In9Ga3Se6Te5S (P31m)

This crystal was built from In3GaSe2S2 (P3m1; itself made from InSe by substitution) by replacing 83.3% of the S by Te in an ordered pattern.

PBE+D3(BJ): plane-wave DFT (VASP), gave the structure
r2SCAN+D4: meta-GGA DFT (VASP), at the PBE+D3(BJ) geometry

Computing times, on virtual CPUs of a shared server
Method | k-points | One run
PBE+D3(BJ) (VASP) | 3×3×1 | not given
r2SCAN+D4 (VASP) | 3×3×1 | not given
HSE06@PBE (GPAW) | 2×2×1 | 90 s on 8 CPUs
One run is the wall time to compute the 24-atom cell from scratch, at fixed geometry with those k-points, plus any analysis of its bands, orbitals and charges, which differs between methods.

Spin-orbit coupling is left out of the properties listed below, though the crystal holds Te. The formation energy's elemental references include the S8 molecule.

Property | Method and value
Band gap (eV) | PBE+D3(BJ) gives 0.08, r2SCAN+D4 gives 0.30
Formation energy (eV/atom) | PBE+D3(BJ) gives −0.369
Volume per atom (Å³) | PBE+D3(BJ) gives 30.61

data_In9Ga3Se6Te5S
_symmetry_space_group_name_H-M 'P31m'
_symmetry_Int_Tables_number 157
_cell_length_a 7.07
_cell_length_b 7.07
_cell_length_c 16.973
_cell_angle_alpha 90
_cell_angle_beta 90
_cell_angle_gamma 120
loop_
_atom_site_label
_atom_site_fract_x
_atom_site_fract_y
_atom_site_fract_z
Te1 0.3333 0.6667 0.5832
Te2 0 0 0.5771
Te3 0.3333 0.6667 0.9211
S1 0 0 0.905
Ga1 0.3333 0.6667 0.3303
Ga2 0 0 0.3304
Se1 0 0.6672 0.1013
Se2 0 0.6662 0.3907
In1 0 0.6838 0.8346
In2 0 0.6729 0.671
In3 0.3333 0.6667 0.1752
In4 0 0 0.1752